Relaxed structures: Zr5Te6

In Zr5Te6, one Zr atom in 15 (site 2 of 4) was replaced by Mo, W or Bi. All runs used one cell of 33 atoms, in which the atoms and the lattice relaxed.

Zr5Te6 (P-3m1), relaxed in SG4 (VASP):
{"group": "P-3m1", "cell": {"a": 11.581, "c": 7.04}, "sites": [["Te", "6i", 0.1058, 0.2115, 0.7069], ["Te", "6i", 0.1183, 0.5592, 0.7951], ["Te", "6i", 0.2255, 0.451, 0.2425], ["Zr", "1a", 0, 0, 0], ["Zr", "2d", "1/3", "2/3", 0.5131], ["Zr", "6g", 0, 0.2974, 0], ["Zr", "6h", 0, 0.3622, 0.5]]}

Mo substituting for Zr (site 2 of 4) in Zr5Te6 (P-3m1), 1 in 15, relaxed in r2SCAN (our DFT code):
{"group": "P3m1", "cell": {"a": 11.782, "c": 7.114}, "sites": [["Mo", "1a", 0, 0, 0.4897], ["Te", "3d", 0.1071, 0.2143, 0.7443], ["Te", "3d", 0.1179, 0.5589, 0.7158], ["Te", "3d", 0.2093, 0.1047, 0.2191], ["Te", "3d", 0.2269, 0.4538, 0.29], ["Te", "3d", 0.4509, 0.2255, 0.7904], ["Te", "3d", 0.5571, 0.1141, 0.2417], ["Zr", "1b", "1/3", "2/3", 0.999], ["Zr", "1c", "2/3", "1/3", 0.5084], ["Zr", "6e", 0.0361, 0.3631, 0.0007], ["Zr", "6e", 0.3357, 0.0308, 0.4991]]}

Mo substituting for Zr (site 2 of 4) in Zr5Te6 (P-3m1), 1 in 15, relaxed in PBEsol (our DFT code):
{"group": "P3m1", "cell": {"a": 11.567, "c": 7.039}, "sites": [["Mo", "1a", 0, 0, 0.4901], ["Te", "3d", 0.1065, 0.213, 0.7458], ["Te", "3d", 0.12, 0.56, 0.7126], ["Te", "3d", 0.2086, 0.1043, 0.217], ["Te", "3d", 0.2275, 0.4551, 0.2932], ["Te", "3d", 0.4516, 0.2258, 0.7943], ["Te", "3d", 0.5585, 0.117, 0.2375], ["Zr", "1b", "1/3", "2/3", 0.9997], ["Zr", "1c", "2/3", "1/3", 0.5106], ["Zr", "6e", 0.0356, 0.3632, 0.0005], ["Zr", "6e", 0.3372, 0.0305, 0.4992]]}

Mo substituting for Zr (site 2 of 4) in Zr5Te6 (P-3m1), 1 in 15, relaxed in SG4 (VASP):
{"group": "P3m1", "cell": {"a": 11.525, "c": 7.032}, "sites": [["Mo", "1a", 0, 0, 0.4897], ["Te", "3d", 0.106, 0.212, 0.7476], ["Te", "3d", 0.1208, 0.5604, 0.7106], ["Te", "3d", 0.208, 0.104, 0.2152], ["Te", "3d", 0.228, 0.4559, 0.2945], ["Te", "3d", 0.4519, 0.226, 0.7955], ["Te", "3d", 0.5589, 0.1179, 0.2371], ["Zr", "1b", "1/3", "2/3", 0.9994], ["Zr", "1c", "2/3", "1/3", 0.5113], ["Zr", "6e", 0.0358, 0.3639, 0.0006], ["Zr", "6e", 0.3364, 0.03, 0.4991]]}

Mo substituting for Zr (site 2 of 4) in Zr5Te6 (P-3m1), 1 in 15, relaxed in HSE06 (our DFT code):
{"group": "P3m1", "cell": {"a": 11.661, "c": 7.092}, "sites": [["Mo", "1a", 0, 0, 0.5097], ["Te", "3d", 0.107, 0.2141, 0.255], ["Te", "3d", 0.1185, 0.5592, 0.2848], ["Te", "3d", 0.2092, 0.1046, 0.7816], ["Te", "3d", 0.2274, 0.4547, 0.7088], ["Te", "3d", 0.4511, 0.2255, 0.2092], ["Te", "3d", 0.5573, 0.1147, 0.7599], ["Zr", "1b", "1/3", "2/3", 0.0007], ["Zr", "1c", "2/3", "1/3", 0.4926], ["Zr", "6e", 0.0366, 0.3638, 0.9988], ["Zr", "6e", 0.3358, 0.0306, 0.5011]]}

W substituting for Zr (site 2 of 4) in Zr5Te6 (P-3m1), 1 in 15, relaxed in r2SCAN (our DFT code):
{"group": "P3m1", "cell": {"a": 11.757, "c": 7.128}, "sites": [["Te", "3d", 0.1067, 0.2133, 0.2557], ["Te", "3d", 0.1176, 0.5588, 0.2843], ["Te", "3d", 0.208, 0.104, 0.7807], ["Te", "3d", 0.2269, 0.4537, 0.7103], ["Te", "3d", 0.4506, 0.2253, 0.2095], ["Te", "3d", 0.5569, 0.1139, 0.7576], ["W", "1a", 0, 0, 0.5108], ["Zr", "1b", "1/3", "2/3", 0.0011], ["Zr", "1c", "2/3", "1/3", 0.4914], ["Zr", "6e", 0.036, 0.3631, 0.9995], ["Zr", "6e", 0.3345, 0.0306, 0.5009]]}

W substituting for Zr (site 2 of 4) in Zr5Te6 (P-3m1), 1 in 15, relaxed in PBEsol (our DFT code):
{"group": "P3m1", "cell": {"a": 11.544, "c": 7.054}, "sites": [["Te", "3d", 0.106, 0.2121, 0.2526], ["Te", "3d", 0.1196, 0.5598, 0.2878], ["Te", "3d", 0.2078, 0.1039, 0.7838], ["Te", "3d", 0.2276, 0.4551, 0.7075], ["Te", "3d", 0.4512, 0.2256, 0.2064], ["Te", "3d", 0.5582, 0.1164, 0.7606], ["W", "1a", 0, 0, 0.5106], ["Zr", "1b", "1/3", "2/3", 0.0009], ["Zr", "1c", "2/3", "1/3", 0.4894], ["Zr", "6e", 0.0354, 0.3634, 0.9996], ["Zr", "6e", 0.3349, 0.0296, 0.5009]]}

W substituting for Zr (site 2 of 4) in Zr5Te6 (P-3m1), 1 in 15, relaxed in SG4 (VASP):
{"group": "P3m1", "cell": {"a": 11.505, "c": 7.049}, "sites": [["Te", "3d", 0.1056, 0.2112, 0.2512], ["Te", "3d", 0.1204, 0.5602, 0.2897], ["Te", "3d", 0.2074, 0.1037, 0.7854], ["Te", "3d", 0.228, 0.456, 0.7062], ["Te", "3d", 0.4515, 0.2257, 0.2051], ["Te", "3d", 0.5587, 0.1173, 0.7614], ["W", "1a", 0, 0, 0.511], ["Zr", "1b", "1/3", "2/3", 0.0011], ["Zr", "1c", "2/3", "1/3", 0.4887], ["Zr", "6e", 0.0356, 0.3639, 0.9995], ["Zr", "6e", 0.3345, 0.0293, 0.5009]]}

W substituting for Zr (site 2 of 4) in Zr5Te6 (P-3m1), 1 in 15, relaxed in HSE06 (our DFT code):
{"group": "P3m1", "cell": {"a": 11.647, "c": 7.1}, "sites": [["Te", "3d", 0.1065, 0.213, 0.2535], ["Te", "3d", 0.1184, 0.5592, 0.2866], ["Te", "3d", 0.208, 0.104, 0.7828], ["Te", "3d", 0.2274, 0.4548, 0.7089], ["Te", "3d", 0.4506, 0.2253, 0.2091], ["Te", "3d", 0.5572, 0.1143, 0.7578], ["W", "1a", 0, 0, 0.5103], ["Zr", "1b", "1/3", "2/3", 0.0016], ["Zr", "1c", "2/3", "1/3", 0.4918], ["Zr", "6e", 0.0369, 0.3649, 0.999], ["Zr", "6e", 0.3333, 0.03, 0.501]]}

Bi substituting for Zr (site 2 of 4) in Zr5Te6 (P-3m1), 1 in 15, relaxed in r2SCAN (our DFT code):
{"group": "P3m1", "cell": {"a": 11.976, "c": 7.158}, "sites": [["Bi", "1a", 0, 0, 0.5374], ["Te", "3d", 0.1172, 0.2345, 0.2601], ["Te", "3d", 0.1239, 0.562, 0.2795], ["Te", "3d", 0.2259, 0.4518, 0.7068], ["Te", "3d", 0.2375, 0.1187, 0.7772], ["Te", "3d", 0.4519, 0.2259, 0.2053], ["Te", "3d", 0.5614, 0.1228, 0.777], ["Zr", "1b", "1/3", "2/3", 0.9906], ["Zr", "1c", "2/3", "1/3", 0.4899], ["Zr", "6e", 0.038, 0.3683, 0.9979], ["Zr", "6e", 0.3666, 0.0376, 0.4962]]}

Bi substituting for Zr (site 2 of 4) in Zr5Te6 (P-3m1), 1 in 15, relaxed in PBEsol (our DFT code):
{"group": "P3m1", "cell": {"a": 11.778, "c": 7.051}, "sites": [["Bi", "1a", 0, 0, 0.5408], ["Te", "3d", 0.1163, 0.2326, 0.2555], ["Te", "3d", 0.1263, 0.5632, 0.2847], ["Te", "3d", 0.2262, 0.4524, 0.7021], ["Te", "3d", 0.2381, 0.119, 0.7873], ["Te", "3d", 0.4534, 0.2267, 0.2009], ["Te", "3d", 0.5625, 0.125, 0.7753], ["Zr", "1b", "1/3", "2/3", 0.99], ["Zr", "1c", "2/3", "1/3", 0.4881], ["Zr", "6e", 0.0378, 0.3701, 0.9975], ["Zr", "6e", 0.3618, 0.0371, 0.4964]]}

Bi substituting for Zr (site 2 of 4) in Zr5Te6 (P-3m1), 1 in 15, relaxed in SG4 (VASP):
{"group": "P3m1", "cell": {"a": 11.737, "c": 7.036}, "sites": [["Bi", "1a", 0, 0, 0.5418], ["Te", "3d", 0.1156, 0.2312, 0.2538], ["Te", "3d", 0.1274, 0.5637, 0.287], ["Te", "3d", 0.2264, 0.4527, 0.7001], ["Te", "3d", 0.2376, 0.1188, 0.7908], ["Te", "3d", 0.4539, 0.227, 0.1989], ["Te", "3d", 0.563, 0.126, 0.7754], ["Zr", "1b", "1/3", "2/3", 0.9895], ["Zr", "1c", "2/3", "1/3", 0.487], ["Zr", "6e", 0.0382, 0.3711, 0.9975], ["Zr", "6e", 0.3606, 0.0372, 0.4965]]}

Bi substituting for Zr (site 2 of 4) in Zr5Te6 (P-3m1), 1 in 15, relaxed in HSE06 (our DFT code):
{"group": "P3m1", "cell": {"a": 11.88, "c": 7.104}, "sites": [["Bi", "1c", "2/3", "1/3", 0.542], ["Te", "3d", 0.1039, 0.2079, 0.282], ["Te", "3d", 0.1189, 0.5595, 0.202], ["Te", "3d", 0.2147, 0.1073, 0.7041], ["Te", "3d", 0.2287, 0.4574, 0.778], ["Te", "3d", 0.433, 0.2165, 0.2597], ["Te", "3d", 0.5477, 0.0954, 0.7793], ["Zr", "1a", 0, 0, 0.9901], ["Zr", "1b", "1/3", "2/3", 0.4886], ["Zr", "6e", 0.0338, 0.3719, 0.4959], ["Zr", "6e", 0.2966, 0.0025, 0.9981]]}
